Relaxed structures: Zr2Ti5NiSi8

One point defect at a time was put into Zr2Ti5NiSi8: Si vacancy (site 1 of 8); Ti-on-Si antisite (site 8 of 8); O interstitial. The perfect cell has 32 atoms. Its lattice was held, and the atoms relaxed.

Zr2Ti5NiSi8 (Pm), relaxed in r2SCAN:
{"group": "Pm", "cell": {"a": 6.477, "b": 3.669, "c": 10.205, "beta": 92.45}, "sites": [["Ni", "1a", 0.3437, 0, 0.7753], ["Si", "1a", 0.4212, 0, 0.0663], ["Si", "1a", 0.4707, 0, 0.5728], ["Si", "1a", 0.9556, 0, 0.1857], ["Si", "1a", 0.9837, 0, 0.6839], ["Si", "1b", 0.0455, 0.5, 0.3294], ["Si", "1b", 0.0936, 0.5, 0.8278], ["Si", "1b", 0.4749, 0.5, 0.9081], ["Si", "1b", 0.5501, 0.5, 0.4364], ["Ti", "1a", 0.327, 0, 0.3209], ["Ti", "1a", 0.8342, 0, 0.4456], ["Ti", "1b", 0.1575, 0.5, 0.0792], ["Ti", "1b", 0.1891, 0.5, 0.5661], ["Ti", "1b", 0.6987, 0.5, 0.6856], ["Zr", "1a", 0.7984, 0, 0.9318], ["Zr", "1b", 0.6562, 0.5, 0.1853]]}

Zr2Ti5NiSi8 (Pm), relaxed in PBEsol:
{"group": "Pm", "cell": {"a": 6.42, "b": 3.659, "c": 10.148, "beta": 92.51}, "sites": [["Ni", "1a", 0.3429, 0, 0.7772], ["Si", "1a", 0.4206, 0, 0.0665], ["Si", "1a", 0.4707, 0, 0.5732], ["Si", "1a", 0.9552, 0, 0.1853], ["Si", "1a", 0.9816, 0, 0.6826], ["Si", "1b", 0.0461, 0.5, 0.3303], ["Si", "1b", 0.0925, 0.5, 0.8284], ["Si", "1b", 0.4786, 0.5, 0.9081], ["Si", "1b", 0.5504, 0.5, 0.4353], ["Ti", "1a", 0.3273, 0, 0.3205], ["Ti", "1a", 0.8341, 0, 0.4446], ["Ti", "1b", 0.1567, 0.5, 0.0793], ["Ti", "1b", 0.1891, 0.5, 0.567], ["Ti", "1b", 0.6982, 0.5, 0.6858], ["Zr", "1a", 0.8002, 0, 0.9317], ["Zr", "1b", 0.656, 0.5, 0.1844]]}

A neutral Si vacancy (site 1 of 8) in Zr2Ti5NiSi8 (Pm), 32-atom cell, relaxed in r2SCAN:
31
Lattice="0 -7.3382 0 6.4752 -3.6691 -0.1409 -0.2141 3.6691 10.2024" pbc="T T T"
Zr 1.302 -7.338 0.705
Zr 1.2 -3.669 0.722
Si 3.337 -5.457 0.915
Si 3.337 -1.881 0.915
Ni 4.678 -7.338 1.32
Si 5.899 -9.274 1.672
Si 5.899 -5.403 1.672
Ni 4.176 -3.669 2.252
Si 6.366 -7.338 3.111
Ti 1.794 -5.411 3.218
Ti 1.794 -1.928 3.218
Si 0.149 0 3.324
Ti 5.155 -5.427 4.344
Si 3.305 -3.669 4.343
Ti 5.155 -1.912 4.344
Si 2.822 -5.586 5.621
Ti 0.945 -3.669 5.649
Si 2.822 -1.752 5.621
Ti 0.941 0 5.674
Si 6.015 -5.509 6.731
Si 6.015 -1.829 6.731
Ti 4.186 -3.669 6.869
Ti 4.212 0 6.895
Zr 2.037 -5.518 8.259
Si 0.115 -3.669 8.331
Zr 2.037 -1.821 8.259
Si 0.098 0 8.312
Ti 5.253 -5.487 9.308
Ti 5.253 -1.851 9.308
Si 3.49 -3.669 9.434
Si 3.534 0 9.488

A neutral Si vacancy (site 1 of 8) in Zr2Ti5NiSi8 (Pm), 32-atom cell, relaxed in PBEsol:
31
Lattice="0 -7.3189 0 6.4181 -3.6595 -0.1435 -0.2176 3.6595 10.146" pbc="T T T"
Zr 1.291 -7.319 0.699
Zr 1.191 -3.659 0.713
Si 3.296 -5.44 0.904
Si 3.296 -1.878 0.904
Ni 4.613 -7.319 1.366
Si 5.855 -9.255 1.648
Si 5.855 -5.382 1.648
Ni 4.126 -3.659 2.236
Ti 1.805 -5.42 3.19
Si -0.062 -3.659 3.24
Ti 1.805 -1.899 3.19
Si 0.138 0 3.317
Ti 5.091 -5.438 4.294
Si 3.27 -3.659 4.326
Ti 5.091 -1.881 4.294
Si 2.787 -5.58 5.597
Ti 0.934 -3.659 5.63
Si 2.787 -1.739 5.597
Ti 0.918 0 5.654
Si 5.948 -5.495 6.677
Si 5.948 -1.824 6.677
Ti 4.139 -3.659 6.83
Ti 4.167 0 6.858
Zr 2.016 -5.504 8.214
Zr 2.016 -1.815 8.214
Si 0.111 -3.659 8.29
Si 0.092 0 8.267
Ti 5.207 -5.471 9.254
Ti 5.207 -1.848 9.254
Si 3.457 -3.659 9.38
Si 3.506 0 9.424

A neutral Ti-on-Si antisite (site 8 of 8) in Zr2Ti5NiSi8 (Pm), 32-atom cell, relaxed in r2SCAN:
32
Lattice="0 -7.3382 0 6.4752 -3.6691 -0.1409 -0.2141 3.6691 10.2024" pbc="T T T"
Zr 1.291 -7.338 0.645
Zr 1.35 -3.669 0.805
Si 3.406 -5.56 0.866
Si 3.406 -1.778 0.866
Si 5.825 -9.157 1.632
Si 5.825 -5.52 1.632
Ni 4.255 -3.669 2.145
Ni 4.17 -7.338 2.243
Ti 1.862 -5.493 3.161
Si -0.001 -3.669 3.225
Ti 1.862 -1.845 3.161
Si 0.032 0 3.234
Si 3.354 -3.669 4.244
Si 3.308 -7.338 4.297
Ti 5.143 -5.515 4.3
Ti 5.143 -1.823 4.3
Ti 0.958 -3.669 5.596
Ti 0.939 0 5.642
Si 2.789 -5.499 5.674
Si 2.789 -1.84 5.674
Si 6.057 -5.5 6.701
Si 6.057 -1.838 6.701
Ti 4.236 -3.669 6.804
Ti 4.2 0 6.838
Si 0.14 -3.669 8.227
Zr 2.065 -5.44 8.256
Zr 2.065 -1.898 8.256
Ti 0.052 0 8.478
Ti 5.229 -5.671 9.268
Ti 5.229 -1.668 9.268
Si 3.715 -3.669 9.371
Si 3.428 0 9.475

A neutral Ti-on-Si antisite (site 8 of 8) in Zr2Ti5NiSi8 (Pm), 32-atom cell, relaxed in PBEsol:
32
Lattice="0 -7.3189 0 6.4181 -3.6595 -0.1435 -0.2176 3.6595 10.146" pbc="T T T"
Zr 1.267 -7.319 0.643
Zr 1.329 -3.659 0.798
Si 3.354 -5.546 0.859
Si 3.354 -1.773 0.859
Si 5.782 -9.128 1.611
Si 5.782 -5.51 1.611
Ni 4.224 -3.659 2.105
Ni 4.135 -7.319 2.217
Ti 1.85 -5.479 3.138
Ti 1.85 -1.84 3.138
Si 0.011 -3.659 3.223
Si 0.044 0 3.227
Si 3.321 -3.659 4.211
Si 3.275 -7.319 4.27
Ti 5.096 -5.499 4.266
Ti 5.096 -1.82 4.266
Ti 0.946 -3.659 5.576
Ti 0.928 0 5.62
Si 2.759 -5.483 5.653
Si 2.759 -1.836 5.653
Si 5.997 -5.481 6.654
Si 5.997 -1.837 6.654
Ti 4.194 -3.659 6.767
Ti 4.158 0 6.803
Zr 2.04 -5.429 8.216
Si 0.14 -3.659 8.184
Zr 2.04 -1.89 8.216
Ti 0.042 0 8.444
Ti 5.184 -5.657 9.213
Ti 5.184 -1.662 9.213
Si 3.683 -3.659 9.321
Si 3.389 0 9.416

A neutral O interstitial in Zr2Ti5NiSi8 (Pm), 32-atom cell, relaxed in r2SCAN:
33
Lattice="0 -7.3382 0 6.4752 -3.6691 -0.1409 -0.2141 3.6691 10.2024" pbc="T T T"
Zr 1.212 -3.669 0.635
Zr 1.339 -7.338 0.687
Si 3.357 -5.454 0.945
Si 3.357 -1.884 0.945
Si 5.773 -9.28 1.68
Si 5.773 -5.397 1.68
Ni 4.116 -7.338 2.269
Ni 4.085 -3.669 2.308
Ti 1.853 -5.484 3.202
Si -0.035 -3.669 3.178
Ti 1.853 -1.854 3.202
Si 0.031 0 3.267
Si 3.309 -7.338 4.325
Ti 5.137 -5.502 4.325
Ti 5.137 -1.836 4.325
Si 3.31 -3.669 4.357
Ti 0.952 -3.669 5.608
Ti 0.964 0 5.636
Si 2.797 -5.507 5.729
Si 2.797 -1.831 5.729
Si 6.069 -5.525 6.681
Si 6.069 -1.814 6.681
Ti 4.273 -3.669 6.823
Ti 4.26 0 6.846
Si 0.182 0 8.134
Zr 2.115 -5.513 8.314
Si 0.215 -3.669 8.254
Zr 2.115 -1.826 8.314
Ti 5.335 -5.582 9.262
Ti 5.335 -1.756 9.262
Si 3.601 -3.669 9.522
Si 3.585 0 9.499
O 5.263 -3.669 10.038

A neutral O interstitial in Zr2Ti5NiSi8 (Pm), 32-atom cell, relaxed in PBEsol:
33
Lattice="0 -7.3189 0 6.4181 -3.6595 -0.1435 -0.2176 3.6595 10.146" pbc="T T T"
Zr 1.206 -3.659 0.636
Zr 1.325 -7.319 0.68
Si 3.316 -5.449 0.935
Si 3.316 -1.87 0.935
Si 5.731 -9.254 1.653
Si 5.731 -5.384 1.653
Ni 4.074 -7.319 2.247
Ni 4.047 -3.659 2.278
Ti 1.837 -5.468 3.18
Si -0.028 -3.659 3.171
Ti 1.837 -1.851 3.18
Si 0.04 0 3.259
Si 3.272 -7.319 4.3
Ti 5.087 -5.489 4.288
Si 3.277 -3.659 4.327
Ti 5.087 -1.83 4.288
Ti 0.941 -3.659 5.584
Ti 0.952 0 5.615
Si 2.765 -5.491 5.707
Si 2.765 -1.828 5.707
Si 6.006 -5.509 6.632
Si 6.006 -1.81 6.632
Ti 4.227 -3.659 6.788
Ti 4.214 0 6.812
Si 0.169 0 8.111
Si 0.212 -3.659 8.215
Zr 2.088 -5.505 8.271
Zr 2.088 -1.814 8.271
Ti 5.287 -5.562 9.207
Ti 5.287 -1.757 9.207
Si 3.561 -3.659 9.439
Si 3.556 0 9.447
O 5.229 -3.659 10.001
